Computed properties of TaAu3Al2 (P4/mmm)

This crystal was built from TaIr3Al2 (P4/mmm) by replacing Ir by Au.

The geometry is from r2SCAN (our DFT code, 500 eV cutoff) under symmetry constraints. Values from PBEsol (our DFT code) follow a separate relaxation.

Computing times, on virtual CPUs of a shared AMD EPYC server
Method | k-points | One run
r2SCAN (our DFT code) | 13×13×4 | 35 s on 1 CPU
PBEsol (our DFT code) | 13×13×4 | 31 s on 1 CPU
revTPSS (VASP) | 13×13×4 | not given
HSE06 (our DFT code) | 11×11×3 | 35 s on 4 CPUs
One run is the wall time to compute the 6-atom cell from scratch, at fixed geometry with those k-points, plus any analysis of its bands, orbitals and charges, which differs between methods.

The plasma energy is the unscreened one, from the bands' slopes on the Fermi surface, which was sampled on a fine grid of its own, and not on the k-mesh. It is not the plasmon's energy, which is shifted by transitions between bands. Among metals that have been measured, Drude fits to optical data mostly come within 10% of such values for simple and noble metals. They are up to about 40% lower for transition metals and their compounds, and lower still for strongly correlated ones. The mean over directions is a root mean square. Spin-orbit coupling can matter with Au and Ta: in tests on metals with 5d elements, it lowered the plasma energy by 5% typically and 17% at most. The resistivity is only the part that phonons cause in a perfect, ordered crystal, by the Boltzmann equation with harmonic phonons and no thermal expansion. In tests, half of 74 compounds measured 1.1 to 2 times r2SCAN's value, or 1.2 to 2.1 times PBEsol's, in part from their defects. A quarter measured more, carbides often several times as much, and a few about a third less than was computed. Spin-orbit coupling is left out, and can matter with Au or Ta: in tests with Ta, W, Re, Ir and Pt, leaving it out put the resistivity 4 to 36% low. The mean over directions is the inverse of the mean conductivity, and is near a polycrystal's value.

data_TaAu3Al2
_symmetry_space_group_name_H-M 'P4/mmm'
_symmetry_Int_Tables_number 123
_cell_length_a 3.017
_cell_length_b 3.017
_cell_length_c 10.827
_cell_angle_alpha 90
_cell_angle_beta 90
_cell_angle_gamma 90
loop_
_atom_site_label
_atom_site_fract_x
_atom_site_fract_y
_atom_site_fract_z
Al1 0 0 0.3379
Ta1 0 0 0
Au1 0.5 0.5 0.5
Au2 0.5 0.5 0.1823

Formation energy (eV/atom): r2SCAN gives −0.216, PBEsol gives −0.258
Volume per atom (Å³): r2SCAN gives 16.42, PBEsol gives 16.22
Resistivity from phonons at 300 K (mean over directions), in μΩ cm: r2SCAN gives 18.9, PBEsol gives 18.4
Drude plasma energy (mean over directions), in eV: r2SCAN gives 6.04, PBEsol gives 5.96

It has no band gap in r2SCAN. It has none in HSE06 either.

At 0 K, r2SCAN finds no imaginary vibration in a supercell of 192 atoms, though the machine-learned potential SevenNet-0 finds a vibration that is very soft or unstable.